Relaxed structures: MoAs

Films of MoAs with (11-20) faces were cut to different thicknesses. Each has the bulk's composition, and bare surfaces. The in-plane lattice was held at the bulk's, and all atoms relaxed.

The (11-20) surface of MoAs (P63/mmc), 5.0 Å film, relaxed in PBEsol (VASP):
24
Lattice="13.3431 0 0 0 5.737 0 0 0 16.3128" pbc="T T F"
As 8.082 0.957 6.175
As 11.933 0.957 6.175
As 1.411 4.78 6.175
As 5.261 4.78 6.175
Mo 10.007 2.52 6.783
Mo 3.336 3.217 6.783
Mo 0 2.868 6.985
Mo 6.672 2.868 6.985
Mo 0 0 8.156
Mo 6.672 0 8.156
Mo 10.007 0.594 8.156
As 1.897 1.672 8.156
As 4.775 1.672 8.156
As 8.568 4.065 8.156
As 11.447 4.065 8.156
Mo 3.336 5.143 8.156
Mo 0 2.868 9.328
Mo 6.672 2.868 9.328
Mo 10.007 2.52 9.529
Mo 3.336 3.217 9.529
As 8.082 0.957 10.137
As 11.933 0.957 10.137
As 1.411 4.78 10.137
As 5.261 4.78 10.137

The (11-20) surface of MoAs (P63/mmc), 6.6 Å film, relaxed in PBEsol (VASP):
32
Lattice="13.3431 0 0 0 5.737 0 0 0 17.9692" pbc="T T F"
As 8.116 0.986 6.167
As 11.898 0.986 6.167
As 1.445 4.751 6.167
As 5.227 4.751 6.167
Mo 10.007 2.552 6.959
Mo 0 2.868 6.971
Mo 6.672 2.868 6.971
Mo 3.336 3.185 6.959
Mo 10.007 0.233 7.949
Mo 3.336 5.504 7.949
Mo 0 0 8.122
Mo 6.672 0 8.122
As 1.746 1.783 8.234
As 4.926 1.783 8.234
As 8.417 3.954 8.234
As 11.597 3.954 8.234
As 8.417 1.085 9.735
As 11.597 1.085 9.735
As 1.746 4.652 9.735
As 4.926 4.652 9.735
Mo 0 2.868 9.848
Mo 6.672 2.868 9.848
Mo 3.336 2.635 10.021
Mo 10.007 3.102 10.021
Mo 0 0 10.998
Mo 6.672 0 10.998
Mo 3.336 0.317 11.01
Mo 10.007 5.42 11.01
As 1.445 1.883 11.802
As 5.227 1.883 11.802
As 8.116 3.854 11.802
As 11.898 3.854 11.802

The (11-20) surface of MoAs (P63/mmc), 8.3 Å film, relaxed in PBEsol (VASP):
40
Lattice="13.3431 0 0 0 5.737 0 0 0 19.6256" pbc="T T F"
As 7.963 1.011 6.009
As 12.051 1.011 6.009
As 1.292 4.726 6.009
As 5.38 4.726 6.009
Mo 10.007 2.303 6.866
Mo 0 2.868 6.905
Mo 6.672 2.868 6.905
Mo 3.336 3.434 6.866
Mo 10.007 0.342 8.093
As 1.772 1.824 8.144
As 4.899 1.824 8.144
As 8.444 3.913 8.144
As 11.571 3.913 8.144
Mo 3.336 5.395 8.093
Mo 0 0 8.151
Mo 6.672 0 8.151
As 8.298 0.962 9.813
As 11.717 0.962 9.813
Mo 10.007 2.814 9.813
Mo 0 2.868 9.813
Mo 3.336 2.923 9.813
Mo 6.672 2.868 9.813
As 1.626 4.775 9.813
As 5.046 4.775 9.813
Mo 0 0 11.475
Mo 6.672 0 11.475
Mo 10.007 0.342 11.533
As 1.772 1.824 11.482
As 4.899 1.824 11.482
As 8.444 3.913 11.482
As 11.571 3.913 11.482
Mo 3.336 5.395 11.533
Mo 0 2.868 12.72
Mo 6.672 2.868 12.72
Mo 10.007 2.303 12.759
Mo 3.336 3.434 12.759
As 7.963 1.011 13.617
As 12.051 1.011 13.617
As 1.292 4.726 13.617
As 5.38 4.726 13.617
